Relaxed structures from a DFT study of Se on O's site in Al2O3 (R-3c)

They can include metastable forms and reference structures, such as a clean host or a free molecule. Learned potentials proposed many of the starting structures, and made any amorphous part.

A periodic cell (Al76O113Se, charge +3, atomic moments summing to 0.8 μB), relaxed in r2SCAN:
190
Lattice="7.1392 9.6176 4.3319 11.8987 -1.3739 -4.3319 -4.7595 10.9915 -4.3319" pbc="T T T"
O 7.928 10.904 -7.76
O 7.848 8.124 -7.61
O 5.367 9.713 -7.627
Al 6.939 9.583 -6.904
Al 7.158 6.854 -6.252
Al 4.714 11.005 -6.267
Se 9.145 9.874 -6.016
Al 10.19 11.895 -5.885
O 6.466 10.832 -5.454
O 8.792 4.237 -5.408
O 6.225 5.505 -5.406
O 10.979 5.504 -5.407
O 4.033 6.753 -5.427
O 8.816 6.764 -5.401
O 1.657 8.354 -5.418
O 6.462 8.391 -5.428
O 11.24 8.35 -5.382
O 3.844 9.613 -5.421
O 1.646 10.877 -5.403
O 4.033 12.47 -5.402
O 8.723 12.665 -5.406
O 10.986 13.585 -5.448
O 6.205 13.737 -5.412
O 8.791 15.057 -5.442
O 11.489 10.924 -5.342
Al 7.141 4.126 -4.558
Al 11.894 4.135 -4.587
Al 0.015 8.233 -4.583
Al 4.732 8.224 -4.583
Al 2.381 12.357 -4.569
Al 7.114 12.366 -4.58
Al 9.51 16.51 -4.576
Al 9.663 8.06 -4.429
Al 12.126 12.398 -4.4
Al -2.407 9.506 -4.18
Al 11.82 1.406 -4.139
Al 9.509 5.435 -4.079
Al 4.764 5.495 -4.085
Al 2.392 9.614 -4.1
Al 4.759 13.739 -4.084
Al 11.854 17.822 -4.131
Al 7.007 9.588 -4.003
Al 11.995 9.621 -4.024
Al 9.479 13.789 -4.038
O 7.929 11.039 -3.376
O 12.563 2.871 -3.281
O 3.113 5.38 -3.257
O 0.735 6.978 -3.252
O 5.501 6.996 -3.271
O 3.299 8.235 -3.259
O 8.095 8.266 -3.306
O 10.284 9.492 -3.281
O 5.701 12.337 -3.263
O 10.454 12.343 -3.307
O -1.674 13.69 -3.264
O 10.267 15.218 -3.264
O 10.231 17.738 -3.258
O 8.033 0.006 -3.243
O 10.224 1.246 -3.24
O 7.863 2.862 -3.232
O 5.68 4.127 -3.244
O 10.43 4.109 -3.238
O 7.869 5.385 -3.248
O 12.63 5.376 -3.25
O 10.268 6.917 -3.192
O -1.453 8.233 -3.246
O 12.841 8.229 -3.228
O 0.742 9.495 -3.249
O 5.43 9.504 -3.239
O 3.107 11.104 -3.245
O 12.683 11.108 -3.166
O 0.913 12.366 -3.236
O 3.112 13.622 -3.242
O 7.852 13.618 -3.225
O 12.687 13.648 -3.21
O 5.488 15.219 -3.246
O 15.029 15.246 -3.238
O 8.063 16.474 -3.25
O 12.821 16.496 -3.247
O -1.691 10.959 -3.148
Al 14.147 2.957 -2.51
Al 9.502 2.742 -2.396
Al 4.753 2.757 -2.416
Al -2.358 6.86 -2.401
Al 2.389 6.862 -2.422
Al 7.141 6.862 -2.411
Al 11.932 6.853 -2.372
Al 0.158 10.953 -2.355
Al 4.747 10.998 -2.386
Al 9.534 10.981 -2.41
Al 14.329 10.987 -2.362
Al 2.399 15.114 -2.405
Al 7.131 15.119 -2.396
Al 11.91 15.124 -2.393
Al 9.505 19.23 -2.412
Al 0.022 16.47 -1.955
Al 4.751 -0.001 -1.911
Al 2.376 4.129 -1.943
Al 7.137 4.115 -1.918
Al 11.84 4.144 -1.912
Al 0.027 8.211 -1.944
Al 4.753 8.236 -1.923
Al 9.53 8.238 -1.859
Al 14.278 8.247 -1.919
Al 2.428 12.379 -1.913
Al 7.132 12.387 -1.909
Al 16.661 12.369 -1.928
Al 4.771 16.481 -1.935
Al 9.513 16.486 -1.928
Al 11.924 12.355 -1.838
O 6.207 2.736 -1.079
O 1.434 2.767 -1.092
O -0.741 4.021 -1.093
O 4.026 4.005 -1.088
O 8.785 4.005 -1.075
O 1.652 5.607 -1.086
O 6.412 5.606 -1.092
O 11.165 5.612 -1.064
O 15.927 5.566 -1.092
O 3.841 6.864 -1.098
O 8.593 6.869 -1.09
O 13.353 6.878 -1.076
O 1.663 8.131 -1.088
O 6.423 8.133 -1.113
O 11.177 8.135 -1.076
O 15.915 8.108 -1.103
O 4.054 9.725 -1.077
O 8.792 9.729 -1.102
O 13.558 9.729 -1.061
O 1.542 10.966 -1.065
O 6.243 10.985 -1.11
O 10.977 10.98 -1.085
O 15.74 10.999 -1.073
O 8.796 12.243 -1.117
O 4.061 12.255 -1.081
O 11.171 13.846 -1.089
O 1.737 13.864 -1.05
O 6.412 13.857 -1.079
O 3.864 15.127 -1.073
O 8.602 15.111 -1.09
O 1.642 16.359 -1.076
O 6.416 16.379 -1.086
O 4.007 17.953 -1.104
O 6.208 19.232 -1.063
O 3.994 1.461 -1.022
O 13.564 12.258 -1.043
Al 2.308 1.401 -0.266
Al 4.768 5.5 -0.267
Al 16.614 9.603 -0.267
Al 2.347 17.848 -0.26
Al 9.51 5.489 -0.236
Al 2.428 9.596 -0.229
Al 7.139 9.613 -0.246
Al 11.909 9.61 -0.222
Al 4.778 13.74 -0.233
Al 9.516 13.738 -0.249
Al 4.779 2.755 0.204
Al 2.375 6.895 0.211
Al 7.139 6.864 0.235
Al 4.77 10.99 0.248
Al 9.519 10.988 0.241
Al 7.144 15.113 0.239
Al 11.897 6.865 0.261
Al 14.264 11 0.269
Al 2.463 15.14 0.255
O 5.488 4.223 1.089
O 3.313 5.526 1.062
O 8.061 5.493 1.079
O 5.492 6.75 1.071
O 10.244 6.757 1.084
O 3.114 8.347 1.074
O 7.867 8.353 1.067
O 12.614 8.35 1.098
O 5.687 9.61 1.069
O 10.438 9.619 1.084
O 3.125 10.878 1.098
O 7.872 10.877 1.076
O 12.608 10.882 1.104
O 5.495 12.475 1.074
O 10.245 12.469 1.079
O 3.324 13.744 1.102
O 8.066 13.736 1.069
O 5.501 15.003 1.089
Al 4.76 8.237 1.902
Al 9.514 8.246 1.889
Al 7.138 12.367 1.897
Al 7.131 9.612 2.392
O 6.206 8.238 3.241
O 8.797 9.486 3.243
O 6.378 11.101 3.224

A periodic cell (Al76O113Se, charge +6), relaxed in r2SCAN:
190
Lattice="7.1392 9.6176 4.3319 11.8987 -1.3739 -4.3319 -4.7595 10.9915 -4.3319" pbc="T T T"
Al 7.131 9.622 -8.245
O 7.917 8.156 -7.555
O 5.451 9.707 -7.61
O 8.072 11.019 -7.575
Al 9.656 11.178 -6.417
Al 7.166 6.806 -6.323
Al 4.679 10.965 -6.329
O 8.78 4.24 -5.421
O 6.225 5.511 -5.419
O 10.957 5.5 -5.403
O 4.036 6.768 -5.418
O 8.773 6.818 -5.405
O 6.349 8.346 -5.434
O 11.166 8.342 -5.425
O 1.646 8.355 -5.419
O 3.846 9.613 -5.412
O 1.645 10.878 -5.424
O 6.374 10.932 -5.402
O 11.137 10.879 -5.419
O 4.045 12.446 -5.41
O 8.77 12.412 -5.419
O 6.215 13.732 -5.414
O 10.968 13.729 -5.435
O 8.788 14.976 -5.411
Se 7.409 9.628 -5.113
Al 7.12 4.109 -4.58
Al 11.907 4.129 -4.583
Al 0.004 8.235 -4.588
Al 2.376 12.359 -4.58
Al 11.909 12.372 -4.572
Al 9.511 16.476 -4.577
Al 9.715 8.02 -4.452
Al 4.66 8.238 -4.517
Al 7.148 12.473 -4.536
Al 11.884 1.447 -4.068
Al 9.514 5.388 -4.078
Al 4.753 5.493 -4.1
Al -2.315 9.589 -4.064
Al 2.339 9.632 -4.102
Al 11.921 9.623 -4.101
Al 4.746 13.734 -4.088
Al 9.557 13.751 -4.093
Al 11.834 17.82 -4.072
O 7.915 10.908 -3.419
O 8.03 -0.02 -3.265
O 7.86 2.842 -3.251
O 5.687 4.133 -3.253
O 10.449 4.072 -3.252
O 3.107 5.396 -3.262
O 7.873 5.356 -3.257
O 12.628 5.367 -3.255
O 0.722 6.98 -3.257
O 5.472 7.004 -3.253
O 8.004 8.235 -3.311
O 12.789 8.232 -3.252
O 10.209 9.443 -3.309
O 0.703 9.508 -3.262
O 3.077 11.102 -3.251
O 0.904 12.377 -3.252
O 10.442 12.36 -3.265
O 12.631 13.626 -3.253
O -1.64 13.708 -3.315
O 10.263 15.23 -3.261
O 15.031 15.222 -3.258
O 8.067 16.475 -3.258
O 10.242 1.23 -3.239
O 12.643 2.87 -3.246
O 10.239 6.892 -3.18
O -1.451 8.224 -3.244
O 3.277 8.263 -3.236
O 5.47 9.532 -3.228
O -1.685 11.131 -3.201
O 12.603 11.1 -3.246
O 5.725 12.349 -3.237
O 3.113 13.608 -3.242
O 7.893 13.579 -3.23
O 5.499 15.201 -3.248
O 12.848 16.497 -3.244
O 10.222 17.744 -3.249
Al 9.503 2.723 -2.401
Al 4.764 2.763 -2.423
Al 14.291 2.835 -2.429
Al -2.351 6.839 -2.415
Al 7.102 6.763 -2.433
Al 11.945 6.829 -2.386
Al 2.355 6.857 -2.418
Al 7.098 9.581 -2.443
Al 0.014 10.991 -2.417
Al 4.682 11.031 -2.428
Al 9.604 10.986 -2.443
Al 14.255 10.991 -2.399
Al 2.387 15.096 -2.406
Al 7.143 15.144 -2.409
Al 11.902 15.108 -2.409
Al 9.476 19.218 -2.41
Al 0.012 8.226 -1.95
Al 4.76 0.01 -1.929
Al 2.398 4.147 -1.941
Al 7.141 4.091 -1.926
Al 11.888 4.116 -1.93
Al 4.664 8.237 -1.907
Al 9.58 8.159 -1.857
Al 14.25 8.248 -1.925
Al 2.362 12.373 -1.927
Al 11.907 12.372 -1.926
Al 16.643 12.356 -1.921
Al 7.123 12.478 -1.861
Al 0.017 16.482 -1.931
Al 4.763 16.458 -1.922
Al 9.518 16.482 -1.929
O 6.436 8.275 -1.202
O 8.643 9.655 -1.231
O 6.37 10.887 -1.23
O 4.027 1.489 -1.102
O 6.218 2.743 -1.088
O 1.439 2.761 -1.112
O -0.736 3.973 -1.083
O 4.042 4.02 -1.1
O 8.787 3.993 -1.083
O 1.646 5.606 -1.094
O 6.405 5.639 -1.087
O 11.175 5.595 -1.081
O 15.964 5.617 -1.084
O 3.832 6.871 -1.08
O 8.566 6.863 -1.086
O 13.359 6.859 -1.084
O 1.644 8.13 -1.096
O 11.179 8.125 -1.073
O 15.926 8.111 -1.112
O 13.537 9.727 -1.079
O 4.037 9.751 -1.062
O 10.934 10.946 -1.102
O 1.441 10.995 -1.086
O 15.731 10.984 -1.092
O 4.07 12.234 -1.082
O 8.78 12.204 -1.121
O 13.537 12.245 -1.084
O 1.651 13.845 -1.081
O 11.17 13.848 -1.093
O 6.392 13.874 -1.061
O 3.832 15.106 -1.074
O 8.589 15.104 -1.104
O 1.654 16.371 -1.091
O 6.408 16.379 -1.088
O 4.042 17.983 -1.095
O 6.181 19.266 -1.074
Al 2.414 1.446 -0.308
Al 16.575 9.611 -0.261
Al 9.525 13.76 -0.259
Al 2.413 17.789 -0.265
Al 4.749 5.501 -0.247
Al 9.536 5.457 -0.239
Al 2.346 9.608 -0.243
Al 11.905 9.603 -0.233
Al 4.748 13.748 -0.227
Al 7.14 9.615 -0.069
Al 4.803 2.78 0.215
Al 11.904 6.85 0.249
Al 2.367 6.876 0.225
Al 14.247 10.994 0.243
Al 2.382 15.085 0.243
Al 7.139 15.124 0.239
Al 7.168 6.802 0.267
Al 4.668 10.993 0.279
Al 9.556 11.041 0.258
O 5.503 4.263 1.072
O 3.326 5.538 1.08
O 8.079 5.471 1.087
O 10.248 6.734 1.068
O 5.523 6.819 1.081
O 7.868 8.346 1.088
O 3.081 8.363 1.065
O 12.59 8.352 1.091
O 5.677 9.625 1.089
O 10.368 9.611 1.076
O 3.064 10.877 1.09
O 7.877 10.878 1.084
O 12.592 10.875 1.071
O 5.518 12.413 1.081
O 10.251 12.497 1.067
O 3.31 13.717 1.084
O 8.072 13.743 1.052
O 5.497 14.971 1.096
Al 4.686 8.241 1.906
Al 9.552 8.183 1.914
Al 7.168 12.422 1.908
Al 7.138 9.614 2.3
O 6.331 8.338 3.381
O 8.658 9.551 3.377
O 6.449 10.965 3.381

A periodic cell (Al76O113Se, charge +5, atomic moments summing to 0.8 μB), relaxed in r2SCAN:
190
Lattice="7.1392 9.6176 4.3319 11.8987 -1.3739 -4.3319 -4.7595 10.9915 -4.3319" pbc="T T T"
Al 7.135 9.628 -8.254
O 7.904 8.136 -7.595
O 5.456 9.712 -7.617
O 8.076 11.039 -7.608
Al 9.641 11.174 -6.416
Al 7.153 6.802 -6.331
Al 4.683 10.982 -6.326
O 6.314 8.286 -5.473
O 8.782 4.244 -5.421
O 6.222 5.507 -5.421
O 10.955 5.501 -5.405
O 4.036 6.771 -5.416
O 8.763 6.826 -5.407
O 11.142 8.349 -5.413
O 1.644 8.363 -5.415
O 3.846 9.621 -5.415
O 1.642 10.882 -5.421
O 11.132 10.887 -5.422
O 6.348 10.978 -5.421
O 8.77 12.413 -5.417
O 4.035 12.458 -5.416
O 6.217 13.729 -5.411
O 10.966 13.737 -5.432
O 8.792 14.985 -5.415
Se 7.365 9.613 -5.258
Al 7.124 4.114 -4.577
Al 11.908 4.137 -4.58
Al 0.004 8.234 -4.583
Al 2.375 12.363 -4.578
Al 11.904 12.379 -4.569
Al 9.506 16.484 -4.575
Al 4.673 8.244 -4.516
Al 7.151 12.455 -4.511
Al 9.674 8.04 -4.423
Al 11.882 1.458 -4.076
Al 9.515 5.402 -4.077
Al 4.757 5.502 -4.095
Al -2.32 9.585 -4.071
Al 2.341 9.634 -4.098
Al 11.903 9.626 -4.095
Al 4.748 13.736 -4.086
Al 9.549 13.759 -4.089
Al 11.833 17.822 -4.073
O 8.03 -0.014 -3.265
O 10.233 1.243 -3.26
O 7.86 2.847 -3.251
O 5.688 4.137 -3.25
O 10.45 4.08 -3.251
O 3.111 5.405 -3.254
O 7.875 5.357 -3.25
O 0.72 6.986 -3.252
O 0.698 9.514 -3.256
O 10.196 9.475 -3.305
O 0.899 12.378 -3.25
O 10.452 12.382 -3.256
O 12.636 13.631 -3.252
O -1.64 13.71 -3.31
O 10.26 15.238 -3.261
O 15.03 15.218 -3.26
O 8.067 16.486 -3.252
O 12.841 16.481 -3.27
O 12.643 2.876 -3.247
O 12.628 5.373 -3.25
O 10.254 6.892 -3.184
O 5.477 7.003 -3.245
O -1.455 8.226 -3.244
O 8.073 8.186 -3.212
O 12.786 8.24 -3.248
O 3.276 8.265 -3.237
O 5.462 9.53 -3.22
O -1.696 11.13 -3.204
O 3.075 11.107 -3.249
O 7.911 11.098 -3.234
O 12.603 11.104 -3.248
O 5.703 12.367 -3.234
O 3.106 13.613 -3.245
O 7.892 13.63 -3.238
O 5.497 15.207 -3.243
O 10.223 17.751 -3.248
Al 7.133 9.607 -2.53
Al 9.505 2.729 -2.401
Al 4.765 2.767 -2.418
Al 14.29 2.835 -2.424
Al -2.355 6.842 -2.414
Al 7.118 6.776 -2.419
Al 11.936 6.837 -2.384
Al 2.355 6.868 -2.413
Al 0.003 10.996 -2.41
Al 4.689 11.036 -2.425
Al 9.588 11.024 -2.424
Al 14.257 10.992 -2.404
Al 2.386 15.099 -2.404
Al 7.145 15.139 -2.406
Al 11.899 15.111 -2.41
Al 9.48 19.226 -2.407
Al 4.758 0.014 -1.93
Al 7.142 4.097 -1.924
Al 11.888 4.115 -1.923
Al 2.401 4.153 -1.939
Al 0.002 8.236 -1.94
Al 4.678 8.249 -1.909
Al 9.545 8.16 -1.855
Al 14.25 8.255 -1.927
Al 2.359 12.375 -1.925
Al 7.169 12.437 -1.896
Al 11.909 12.379 -1.923
Al 16.642 12.359 -1.928
Al 0.015 16.486 -1.932
Al 4.762 16.457 -1.923
Al 9.519 16.489 -1.924
O 6.443 8.274 -1.201
O 8.654 9.678 -1.199
O 6.329 10.894 -1.2
O 4.026 1.491 -1.095
O 6.216 2.748 -1.086
O 1.439 2.771 -1.117
O -0.737 3.982 -1.085
O 4.043 4.026 -1.092
O 8.787 3.995 -1.081
O 1.649 5.614 -1.089
O 6.407 5.639 -1.083
O 11.177 5.595 -1.075
O 15.958 5.621 -1.086
O 3.833 6.883 -1.078
O 13.356 6.869 -1.083
O 1.638 8.138 -1.091
O 11.163 8.13 -1.074
O 15.923 8.117 -1.11
O 13.534 9.732 -1.079
O 4.022 9.752 -1.061
O 1.43 10.999 -1.084
O 10.941 10.96 -1.098
O 15.728 10.989 -1.095
O 4.058 12.239 -1.083
O 8.806 12.243 -1.068
O 13.54 12.251 -1.083
O 1.647 13.847 -1.081
O 6.413 13.852 -1.07
O 11.176 13.856 -1.087
O 3.835 15.102 -1.073
O 8.596 15.117 -1.092
O 1.654 16.371 -1.094
O 6.406 16.378 -1.084
O 4.043 17.982 -1.101
O 6.181 19.267 -1.072
O 8.576 6.845 -1.048
Al 2.408 1.454 -0.309
Al 16.575 9.619 -0.261
Al 2.409 17.793 -0.269
Al 4.751 5.51 -0.246
Al 9.537 5.457 -0.229
Al 2.343 9.618 -0.24
Al 11.897 9.608 -0.236
Al 4.764 13.743 -0.237
Al 9.53 13.771 -0.245
Al 7.133 9.62 -0.099
Al 4.801 2.783 0.219
Al 2.367 6.883 0.228
Al 11.901 6.855 0.25
Al 14.246 10.999 0.24
Al 2.385 15.084 0.241
Al 7.143 15.122 0.235
Al 7.171 6.809 0.268
Al 4.685 10.993 0.26
Al 9.549 11.049 0.259
O 5.502 4.265 1.073
O 3.324 5.541 1.081
O 8.075 5.473 1.096
O 10.253 6.737 1.08
O 5.522 6.821 1.083
O 3.079 8.367 1.072
O 7.866 8.353 1.087
O 12.591 8.358 1.091
O 5.675 9.623 1.086
O 10.37 9.619 1.083
O 3.071 10.881 1.085
O 7.87 10.883 1.085
O 12.594 10.88 1.074
O 5.516 12.42 1.084
O 10.257 12.5 1.082
O 3.312 13.718 1.081
O 8.075 13.759 1.068
O 5.498 14.975 1.092
Al 4.689 8.248 1.909
Al 9.548 8.188 1.912
Al 7.168 12.427 1.904
Al 7.135 9.619 2.287
O 6.32 8.339 3.363
O 8.659 9.553 3.365
O 6.444 10.973 3.367

A periodic cell (Al32O47Se, charge +6), relaxed in r2SCAN:
80
Lattice="-4.7595 -8.2436 0 -9.5189 0 0 -4.7595 -2.7479 -8.6638" pbc="T T T"
Al -9.533 -8.253 -8.413
Al -11.942 -4.098 -8.408
Al -7.193 -4.105 -8.444
Al -14.277 -8.187 -8.221
O -8.767 -6.753 -7.658
O -15.948 -8.299 -7.575
O -11.033 -5.519 -7.631
O -8.858 -4.19 -7.642
O -6.522 -2.625 -7.583
O -13.377 -9.573 -7.515
O -8.59 -9.63 -7.495
O -11.148 -8.354 -7.523
O -13.579 -6.688 -7.494
O -6.265 -5.428 -7.527
O -13.556 -4.182 -7.501
O -11.216 -2.642 -7.471
Al -4.916 -2.725 -6.875
Al -11.917 -6.893 -6.783
Al -9.513 -2.709 -6.764
Al -7.155 -6.826 -6.748
Al -9.541 -5.516 -6.635
Al -16.576 -9.448 -6.352
Al -14.332 -5.463 -6.253
Al -11.936 -9.603 -6.235
O -15.062 -9.769 -5.371
O -10.21 -9.792 -5.415
O -12.628 -8.089 -5.393
O -7.878 -8.106 -5.389
O -15.251 -6.827 -5.394
O -10.351 -6.784 -5.387
O -8.022 -5.541 -5.396
O -10.249 -4.166 -5.363
O -5.397 -3.941 -5.366
O -8.109 -2.763 -5.381
O -12.633 -5.596 -5.321
Al -9.521 -8.322 -4.608
Al -7.096 -4.094 -4.591
Se -12.045 -4.028 -4.604
Al -14.317 -8.221 -4.544
Al -9.525 -5.521 -4.317
Al -11.997 -6.968 -4.032
Al -7.082 -6.9 -4.044
Al -4.964 -2.698 -3.96
Al -9.482 -2.644 -4.038
O -10.958 -8.243 -3.261
O -11.151 -5.388 -3.32
O -6.463 -5.351 -3.262
O -4.026 -1.281 -3.311
O -6.234 -8.252 -3.23
O -13.6 -6.965 -3.229
O -8.839 -6.829 -3.246
O -8.765 -4.214 -3.246
O -3.841 -4.079 -3.244
O -11.17 -2.911 -3.24
O -6.552 -2.861 -3.219
O -8.808 -1.212 -3.227
Al -4.821 -5.539 -2.368
Al -7.203 -1.339 -2.355
Al -2.415 -1.326 -2.382
Al -9.489 -5.464 -1.993
Al -14.316 -8.236 -1.88
Al -9.579 -8.232 -1.89
Al -7.147 -4.096 -1.865
Al -11.928 -4.09 -1.783
O -12.655 -8.341 -1.05
O -7.922 -8.311 -1.118
O -12.833 -5.504 -1.096
O -5.483 -4.232 -1.135
O -7.93 -2.626 -1.069
O -3.142 -2.592 -1.116
O -10.488 -1.368 -1.071
O -5.737 -1.359 -1.113
O -10.271 -6.759 -1.022
O -5.513 -6.751 -1.043
O -8.048 -5.429 -0.959
O -10.296 -4.212 -0.983
Al -4.802 -2.727 -0.409
Al -11.932 -6.867 -0.25
Al -7.166 -6.866 -0.22
Al -9.55 -2.697 -0.208

A periodic cell (Al76O113Se, charge +6), relaxed in r2SCAN:
190
Lattice="7.1392 9.6176 4.3319 11.8987 -1.3739 -4.3319 -4.7595 10.9915 -4.3319" pbc="T T T"
O 5.434 9.728 -7.602
O 7.909 8.175 -7.5
O 8.1 10.965 -7.527
Al 7.021 9.631 -6.869
Al 9.641 11.17 -6.409
Al 7.086 6.873 -6.302
Al 4.742 11.001 -6.267
O 1.677 8.358 -5.456
O 8.824 4.273 -5.441
O 6.235 5.507 -5.425
O 11.096 5.571 -5.4
O 8.796 6.748 -5.351
O 4.048 6.753 -5.425
O 11.187 8.184 -5.387
O 6.527 8.407 -5.384
O 3.865 9.614 -5.415
O 6.502 10.827 -5.438
O 11.13 10.825 -5.402
O 1.67 10.883 -5.418
O 4.046 12.466 -5.413
O 8.811 12.467 -5.448
O 6.222 13.713 -5.422
O 10.968 13.741 -5.434
O 8.778 15.026 -5.441
Al 11.919 4.02 -4.607
Al 7.11 4.108 -4.588
Al 4.726 8.218 -4.573
Se 9.378 8.318 -4.622
Al 2.391 12.37 -4.583
Al 7.168 12.364 -4.589
Al 11.903 12.408 -4.569
Al 9.548 16.474 -4.552
Al 11.919 6.841 -4.338
Al 11.903 1.359 -4.092
Al 9.448 5.368 -4.074
Al 4.769 5.482 -4.108
Al -2.394 9.63 -4.119
Al 2.396 9.634 -4.12
Al 11.943 9.718 -4.078
Al 4.766 13.722 -4.087
Al 9.53 13.735 -4.091
Al 11.882 17.85 -4.119
Al 6.946 9.667 -4.007
O 10.28 6.964 -3.361
O 8.064 0.009 -3.261
O 7.893 2.873 -3.274
O 12.636 2.901 -3.261
O 5.697 4.125 -3.265
O 10.48 4.129 -3.262
O 3.124 5.363 -3.267
O 7.862 5.391 -3.251
O 12.608 5.551 -3.261
O 0.774 6.959 -3.344
O 5.488 6.993 -3.264
O -1.496 8.213 -3.299
O 12.667 8.157 -3.273
O 8.084 8.26 -3.258
O 0.704 9.534 -3.321
O 7.921 11.024 -3.336
O 5.705 12.326 -3.268
O 0.921 12.396 -3.255
O 10.446 12.35 -3.269
O 3.116 13.626 -3.253
O 7.875 13.59 -3.271
O 12.629 13.632 -3.259
O -1.632 13.684 -3.307
O 5.487 15.212 -3.263
O 10.255 15.217 -3.265
O 10.26 17.739 -3.251
O 10.27 1.25 -3.236
O 3.264 8.24 -3.243
O 10.267 9.44 -3.248
O 5.402 9.503 -3.229
O -1.659 11.085 -3.169
O 3.084 11.104 -3.234
O 12.637 11.122 -3.247
O 14.997 15.253 -3.247
O 8.071 16.464 -3.234
O 12.829 16.51 -3.249
Al -2.405 6.815 -2.513
Al 2.414 6.814 -2.469
Al 0.048 11.038 -2.476
Al 9.517 2.727 -2.399
Al 4.766 2.76 -2.434
Al 14.29 2.807 -2.414
Al 7.095 6.809 -2.368
Al 4.725 11.018 -2.387
Al 9.505 11.04 -2.38
Al 14.284 11.013 -2.398
Al 2.378 15.112 -2.423
Al 7.136 15.081 -2.429
Al 11.899 15.105 -2.422
Al 9.548 19.238 -2.423
Al 0.016 8.201 -2.33
Al 11.974 6.889 -2.006
Al 4.78 0.025 -1.925
Al 2.392 4.112 -1.945
Al 7.146 4.097 -1.927
Al 11.872 4.079 -1.889
Al 4.75 8.247 -1.924
Al 14.352 8.266 -1.88
Al 16.659 12.34 -1.949
Al 2.383 12.392 -1.938
Al 7.117 12.373 -1.917
Al 11.901 12.373 -1.923
Al 0.016 16.491 -1.935
Al 4.735 16.48 -1.924
Al 9.538 16.464 -1.932
Al 9.503 8.281 -1.77
O 4.041 1.488 -1.083
O 6.225 2.743 -1.099
O 1.45 2.762 -1.073
O -0.742 3.996 -1.094
O 4.041 4.024 -1.107
O 8.806 4.002 -1.104
O 1.654 5.645 -1.082
O 6.42 5.603 -1.089
O 11.173 5.595 -1.054
O 15.932 5.612 -1.103
O 3.808 6.891 -1.093
O 8.619 6.858 -1.112
O 6.431 8.134 -1.123
O 15.961 8.136 -1.098
O 1.51 8.206 -1.075
O 4.036 9.73 -1.085
O 13.533 9.713 -1.107
O 8.77 9.752 -1.089
O 1.409 10.972 -1.079
O 6.215 10.986 -1.103
O 10.967 10.973 -1.118
O 15.733 10.99 -1.095
O 4.015 12.247 -1.076
O 8.776 12.248 -1.103
O 13.553 12.248 -1.092
O 1.637 13.846 -1.089
O 6.399 13.846 -1.098
O 11.178 13.85 -1.096
O 3.829 15.116 -1.077
O 8.6 15.09 -1.107
O 1.65 16.372 -1.091
O 6.404 16.36 -1.124
O 4.019 17.988 -1.077
O 6.205 19.258 -1.1
O 13.415 6.915 -0.996
O 11.148 8.137 -1.015
Al 7.149 17.857 -0.459
Al 2.391 1.39 -0.323
Al 4.781 5.489 -0.255
Al 16.657 9.63 -0.254
Al 2.454 9.668 -0.259
Al 4.75 13.737 -0.256
Al 9.528 13.728 -0.261
Al 2.365 17.851 -0.283
Al 9.502 5.467 -0.22
Al 7.119 9.627 -0.232
Al 11.908 9.654 -0.214
Al 4.791 2.779 0.198
Al 2.469 6.847 0.238
Al 4.771 11.004 0.249
Al 14.287 10.998 0.242
Al 2.373 15.11 0.226
Al 7.155 15.074 0.193
Al 7.137 6.873 0.26
Al 9.51 10.998 0.258
Al 11.903 6.872 0.452
O 5.493 4.248 1.067
O 3.313 5.509 1.076
O 8.062 5.499 1.076
O 5.481 6.771 1.059
O 10.23 6.758 1.108
O 3.073 8.379 1.064
O 7.867 8.362 1.068
O 12.633 8.374 1.116
O 5.674 9.621 1.074
O 10.439 9.628 1.078
O 3.062 10.87 1.073
O 7.863 10.879 1.085
O 12.633 10.888 1.069
O 5.487 12.476 1.078
O 10.25 12.471 1.071
O 8.07 13.738 1.083
O 3.31 13.755 1.086
O 5.522 14.999 1.078
Al 4.771 8.244 1.912
Al 9.503 8.264 1.917
Al 7.141 12.362 1.91
Al 7.132 9.625 2.403
O 6.229 8.249 3.252
O 8.787 9.514 3.26
O 6.425 11.101 3.27

A periodic cell (Al32O47Se, charge +6), relaxed in HSE06:
80
Lattice="-4.7595 -8.2436 0 -9.5189 0 0 -4.7595 -2.7479 -8.6638" pbc="T T T"
Al -9.509 -5.471 -8.628
Al -14.245 -8.203 -8.42
Al -9.483 -8.17 -8.389
Al -11.874 -4.145 -8.378
Al -7.183 -4.089 -8.411
Al -4.753 -2.711 -8.311
O -15.922 -8.258 -7.652
O -6.424 -2.604 -7.665
O -13.357 -9.61 -7.612
O -8.563 -9.587 -7.614
O -11.139 -8.332 -7.62
O -13.518 -6.713 -7.597
O -6.207 -5.433 -7.624
O -13.53 -4.18 -7.598
O -11.185 -2.614 -7.584
O -8.775 -6.729 -7.532
O -10.962 -5.469 -7.531
O -8.776 -4.209 -7.542
Al -11.875 -6.873 -6.746
Al -7.107 -6.774 -6.746
Al -9.522 -2.727 -6.742
Al -11.936 -9.627 -6.352
Al -16.54 -9.426 -6.437
Al -14.231 -5.494 -6.333
Al -9.499 -5.481 -6.134
O -15.033 -9.719 -5.465
O -12.594 -8.121 -5.456
O -15.193 -6.822 -5.462
O -10.261 -9.675 -5.402
O -7.873 -8.172 -5.427
O -10.449 -6.849 -5.376
O -7.842 -5.596 -5.379
O -12.63 -5.526 -5.408
O -10.246 -3.987 -5.39
O -5.525 -3.971 -5.419
O -8.042 -2.727 -5.421
Se -4.489 -2.709 -5.057
Al -14.27 -8.221 -4.717
Al -9.489 -8.139 -4.537
Al -7.198 -4.097 -4.508
Al -11.726 -4.3 -4.441
Al -11.892 -6.935 -4.093
Al -7.104 -6.841 -4.103
Al -9.513 -2.719 -4.118
O -4.016 -1.449 -3.407
O -6.207 -8.241 -3.313
O -13.543 -6.979 -3.304
O -3.885 -4.068 -3.314
O -11.189 -2.871 -3.277
O -8.789 -1.245 -3.305
O -10.949 -8.265 -3.206
O -8.763 -7.019 -3.235
O -11.17 -5.436 -3.185
O -6.394 -5.371 -3.214
O -8.595 -4.095 -3.243
O -6.382 -2.84 -3.214
Al -4.74 -5.552 -2.452
Al -2.326 -1.337 -2.467
Al -9.481 -5.488 -2.409
Al -4.781 -2.764 -2.371
Al -7.199 -1.37 -2.441
Al -14.275 -8.238 -2.167
Al -9.538 -8.138 -1.87
Al -11.82 -4.143 -1.858
Al -7.19 -4.123 -1.902
O -7.87 -8.396 -1.154
O -5.434 -4.102 -1.152
O -3.223 -2.655 -1.183
O -5.562 -1.452 -1.168
O -10.241 -6.717 -1.072
O -12.853 -5.458 -1.119
O -8.058 -5.489 -1.095
O -10.205 -4.205 -1.098
O -7.83 -2.589 -1.084
O -12.723 -8.323 -1.022
O -5.428 -6.85 -1.023
O -10.37 -1.277 -1.039
Al -7.184 -6.856 -0.287
Al -11.871 -6.801 -0.312
Al -9.483 -2.766 -0.269
